Relaxed structures: Hf3AlN

In Hf3AlN, one Al atom in 6 was replaced by Co, In or Pb. All runs used one cell of 30 atoms, in which the atoms and the lattice relaxed.

Hf3AlN (Cmcm), relaxed in N12 (VASP):
{"group": "Cmcm", "cell": {"a": 3.28, "b": 11.317, "c": 8.789}, "sites": [["Al", "4c", 0, 0.2513, 0.75], ["Hf", "4c", 0, 0.0415, 0.25], ["Hf", "8f", 0, 0.3739, 0.04], ["N", "4a", 0, 0, 0]]}

Co substituting for Al in Hf3AlN (Cmcm), 1 in 6, relaxed in r2SCAN (our DFT code):
{"group": "Amm2", "cell": {"a": 8.796, "b": 9.912, "c": 11.309}, "sites": [["Al", "2b", 0.5, 0, 0.5874], ["Al", "4d", 0, 0.1611, 0.5786], ["Al", "4e", 0.5, 0.1684, 0.087], ["Co", "2a", 0, 0, 0.0803], ["Hf", "2a", 0, 0, 0.3772], ["Hf", "2b", 0.5, 0, 0.2866], ["Hf", "4c", 0.2082, 0, 0.7054], ["Hf", "4c", 0.2878, 0, 0.9647], ["Hf", "4d", 0, 0.1608, 0.8846], ["Hf", "4e", 0.5, 0.1655, 0.7898], ["Hf", "8f", 0.1968, 0.1621, 0.2012], ["Hf", "8f", 0.2945, 0.1661, 0.4603], ["N", "4c", 0.2498, 0, 0.3323], ["N", "8f", 0.2487, 0.1672, 0.8344]]}

Co substituting for Al in Hf3AlN (Cmcm), 1 in 6, relaxed in PBEsol (our DFT code):
{"group": "Amm2", "cell": {"a": 8.761, "b": 9.841, "c": 11.239}, "sites": [["Al", "2b", 0.5, 0, 0.5874], ["Al", "4d", 0, 0.1603, 0.5786], ["Al", "4e", 0.5, 0.1685, 0.087], ["Co", "2a", 0, 0, 0.0792], ["Hf", "2a", 0, 0, 0.3753], ["Hf", "2b", 0.5, 0, 0.2879], ["Hf", "4c", 0.2088, 0, 0.7061], ["Hf", "4c", 0.2867, 0, 0.9649], ["Hf", "4d", 0, 0.161, 0.8839], ["Hf", "4e", 0.5, 0.166, 0.7914], ["Hf", "8f", 0.1975, 0.1625, 0.2016], ["Hf", "8f", 0.2939, 0.1661, 0.4599], ["N", "4c", 0.2496, 0, 0.332], ["N", "8f", 0.2483, 0.1671, 0.8341]]}

Co substituting for Al in Hf3AlN (Cmcm), 1 in 6, relaxed in HSE06 (our DFT code):
{"group": "Amm2", "cell": {"a": 8.807, "b": 9.908, "c": 11.344}, "sites": [["Al", "2b", 0.5, 0, 0.5868], ["Al", "4d", 0, 0.1627, 0.5787], ["Al", "4e", 0.5, 0.1684, 0.0876], ["Co", "2a", 0, 0, 0.0836], ["Hf", "2a", 0, 0, 0.3786], ["Hf", "2b", 0.5, 0, 0.287], ["Hf", "4c", 0.2077, 0, 0.7054], ["Hf", "4c", 0.29, 0, 0.963], ["Hf", "4d", 0, 0.1594, 0.8845], ["Hf", "4e", 0.5, 0.1645, 0.789], ["Hf", "8f", 0.1956, 0.1611, 0.2018], ["Hf", "8f", 0.2947, 0.1668, 0.4596], ["N", "4c", 0.2498, 0, 0.3328], ["N", "8f", 0.2489, 0.1675, 0.8342]]}

In substituting for Al in Hf3AlN (Cmcm), 1 in 6, relaxed in r2SCAN (our DFT code):
{"group": "Amm2", "cell": {"a": 8.896, "b": 9.937, "c": 11.398}, "sites": [["Al", "2b", 0.5, 0, 0.5862], ["Al", "4d", 0, 0.1658, 0.5808], ["Al", "4e", 0.5, 0.1665, 0.0867], ["Hf", "2a", 0, 0, 0.3769], ["Hf", "2b", 0.5, 0, 0.2907], ["Hf", "4c", 0.2084, 0, 0.7047], ["Hf", "4c", 0.2966, 0, 0.9594], ["Hf", "4d", 0, 0.17, 0.8725], ["Hf", "4e", 0.5, 0.1669, 0.7896], ["Hf", "8f", 0.2128, 0.1687, 0.2067], ["Hf", "8f", 0.2917, 0.1665, 0.4624], ["In", "2a", 0, 0, 0.0807], ["N", "4c", 0.2503, 0, 0.3335], ["N", "8f", 0.2505, 0.1662, 0.8337]]}

In substituting for Al in Hf3AlN (Cmcm), 1 in 6, relaxed in PBEsol (our DFT code):
{"group": "Amm2", "cell": {"a": 8.86, "b": 9.873, "c": 11.329}, "sites": [["Al", "2b", 0.5, 0, 0.5858], ["Al", "4d", 0, 0.1657, 0.5811], ["Al", "4e", 0.5, 0.1665, 0.0863], ["Hf", "2a", 0, 0, 0.3757], ["Hf", "2b", 0.5, 0, 0.2919], ["Hf", "4c", 0.209, 0, 0.7053], ["Hf", "4c", 0.2957, 0, 0.9592], ["Hf", "4d", 0, 0.1697, 0.8716], ["Hf", "4e", 0.5, 0.1667, 0.7909], ["Hf", "8f", 0.2131, 0.1686, 0.2069], ["Hf", "8f", 0.2911, 0.1666, 0.4619], ["In", "2a", 0, 0, 0.0807], ["N", "4c", 0.2502, 0, 0.3335], ["N", "8f", 0.2506, 0.1663, 0.8337]]}

In substituting for Al in Hf3AlN (Cmcm), 1 in 6, relaxed in HSE06 (our DFT code):
{"group": "Amm2", "cell": {"a": 8.91, "b": 9.939, "c": 11.422}, "sites": [["Al", "2b", 0.5, 0, 0.5861], ["Al", "4d", 0, 0.1655, 0.5809], ["Al", "4e", 0.5, 0.1664, 0.0864], ["Hf", "2a", 0, 0, 0.3765], ["Hf", "2b", 0.5, 0, 0.2907], ["Hf", "4c", 0.2089, 0, 0.7055], ["Hf", "4c", 0.2958, 0, 0.9588], ["Hf", "4d", 0, 0.1702, 0.8727], ["Hf", "4e", 0.5, 0.1671, 0.7897], ["Hf", "8f", 0.2132, 0.1686, 0.2073], ["Hf", "8f", 0.2912, 0.1665, 0.4617], ["In", "2a", 0, 0, 0.0809], ["N", "4c", 0.2504, 0, 0.3335], ["N", "8f", 0.2505, 0.1662, 0.8337]]}

Pb substituting for Al in Hf3AlN (Cmcm), 1 in 6, relaxed in r2SCAN (our DFT code):
{"group": "Amm2", "cell": {"a": 8.889, "b": 9.949, "c": 11.426}, "sites": [["Al", "2b", 0.5, 0, 0.5867], ["Al", "4d", 0, 0.1618, 0.5807], ["Al", "4e", 0.5, 0.1673, 0.0871], ["Hf", "2a", 0, 0, 0.3775], ["Hf", "2b", 0.5, 0, 0.2892], ["Hf", "4c", 0.2088, 0, 0.7054], ["Hf", "4c", 0.2994, 0, 0.9592], ["Hf", "4d", 0, 0.1722, 0.8723], ["Hf", "4e", 0.5, 0.1668, 0.7894], ["Hf", "8f", 0.2133, 0.1704, 0.207], ["Hf", "8f", 0.2926, 0.166, 0.4622], ["N", "4c", 0.2501, 0, 0.3329], ["N", "8f", 0.2507, 0.166, 0.8341], ["Pb", "2a", 0, 0, 0.0797]]}

Pb substituting for Al in Hf3AlN (Cmcm), 1 in 6, relaxed in PBEsol (our DFT code):
{"group": "Amm2", "cell": {"a": 8.855, "b": 9.882, "c": 11.363}, "sites": [["Al", "2b", 0.5, 0, 0.5863], ["Al", "4d", 0, 0.162, 0.5811], ["Al", "4e", 0.5, 0.1675, 0.0866], ["Hf", "2a", 0, 0, 0.3763], ["Hf", "2b", 0.5, 0, 0.2904], ["Hf", "4c", 0.2097, 0, 0.7059], ["Hf", "4c", 0.298, 0, 0.9589], ["Hf", "4d", 0, 0.1719, 0.8711], ["Hf", "4e", 0.5, 0.1665, 0.7907], ["Hf", "8f", 0.2138, 0.1701, 0.2074], ["Hf", "8f", 0.2917, 0.166, 0.4616], ["N", "4c", 0.2502, 0, 0.3331], ["N", "8f", 0.2509, 0.1661, 0.8342], ["Pb", "2a", 0, 0, 0.0797]]}

Pb substituting for Al in Hf3AlN (Cmcm), 1 in 6, relaxed in HSE06 (our DFT code):
{"group": "Amm2", "cell": {"a": 8.901, "b": 9.946, "c": 11.454}, "sites": [["Al", "2b", 0.5, 0, 0.5866], ["Al", "4d", 0, 0.1612, 0.5809], ["Al", "4e", 0.5, 0.1672, 0.0867], ["Hf", "2a", 0, 0, 0.3772], ["Hf", "2b", 0.5, 0, 0.289], ["Hf", "4c", 0.2094, 0, 0.7063], ["Hf", "4c", 0.2982, 0, 0.9586], ["Hf", "4d", 0, 0.1724, 0.8728], ["Hf", "4e", 0.5, 0.1669, 0.7893], ["Hf", "8f", 0.2136, 0.1702, 0.2076], ["Hf", "8f", 0.2921, 0.1659, 0.4613], ["N", "4c", 0.2501, 0, 0.3329], ["N", "8f", 0.2507, 0.1661, 0.8341], ["Pb", "2a", 0, 0, 0.0799]]}
